Relaxed structures: PbZnS2

In PbZnS2, every Zn atom was replaced by Be, Sn or Hg. Each began in the structure of PbZnS2, and the atoms and the lattice relaxed within its symmetry.

PbHgS2 (R-3m), unstable to distortion according to a learned potential, relaxed in PBE (GPAW):
{"group": "R-3m", "cell": {"a": 4.116, "c": 19.774}, "sites": [["Hg", "3b", 0, 0, 0.5], ["Pb", "3a", 0, 0, 0], ["S", "6c", 0, 0, 0.2436]]}

PbSnS2 (R-3m), held on the lattice of PbZnS2, relaxed in PBE (GPAW):
{"group": "R-3m", "cell": {"a": 3.89, "c": 19.558}, "sites": [["Pb", "3a", 0, 0, 0], ["S", "6c", 0, 0, 0.2462], ["Sn", "3b", 0, 0, 0.5]]}
